Relaxed structures: Hg2AsI

Films of Hg2AsI with (11-20) faces were cut to different thicknesses. Each has the bulk's composition, and bare surfaces. Indices refer to the conventional cell of the ordered crystal (R3m). The in-plane lattice was held at the bulk's, and all atoms relaxed.

The (11-20) surface of Hg2AsI (R3m), 4.5 Å film, relaxed in PBEsol (Quantum ESPRESSO):
8
Lattice="8.046 -0.001 0 -2.5149 7.3758 0 0 0 15.2501" pbc="T T F"
As -1.276 6.314 6.021
I 4.392 2.534 6.787
Hg 0.958 7.078 6.904
Hg 0.325 0.667 7.649
Hg -0.932 4.355 7.601
Hg 2.215 3.39 8.346
I 3.134 6.222 8.463
As -0.018 2.627 9.229

The (11-20) surface of Hg2AsI (R3m), 6.8 Å film, relaxed in PBEsol (Quantum ESPRESSO):
12
Lattice="8.046 -0.001 0 -2.5149 7.3758 0 0 0 17.5002" pbc="T T F"
As -1.555 6.284 6.216
Hg 2.941 0.396 6.538
I 4.474 2.645 6.565
Hg -0.516 4.154 7.147
As 0.337 2.341 8.75
Hg 2.52 3.649 8.75
I 2.871 6.431 8.75
Hg -1.96 6.714 8.75
Hg -0.516 4.154 10.354
I 4.474 2.645 10.935
Hg 2.941 0.396 10.963
As -1.555 6.284 11.284

The (11-20) surface of Hg2AsI (R3m), 9.0 Å film, relaxed in PBEsol (Quantum ESPRESSO):
16
Lattice="8.046 -0.001 0 -2.5149 7.3758 0 0 0 19.7503" pbc="T T F"
As -1.658 6.426 6.255
Hg 2.83 0.551 6.451
I 4.439 2.706 6.625
Hg -0.622 4.338 7.227
As 0.184 2.376 8.592
I 3.003 6.38 8.706
Hg -1.789 6.853 8.829
Hg 2.411 3.558 8.904
Hg 1.154 7.246 10.846
Hg -0.532 3.165 10.922
I 4.26 2.692 11.045
As -1.074 6.064 11.158
Hg 0.636 0.65 12.524
I 3.182 6.394 13.125
Hg 1.573 4.238 13.299
As -0.401 2.738 13.496
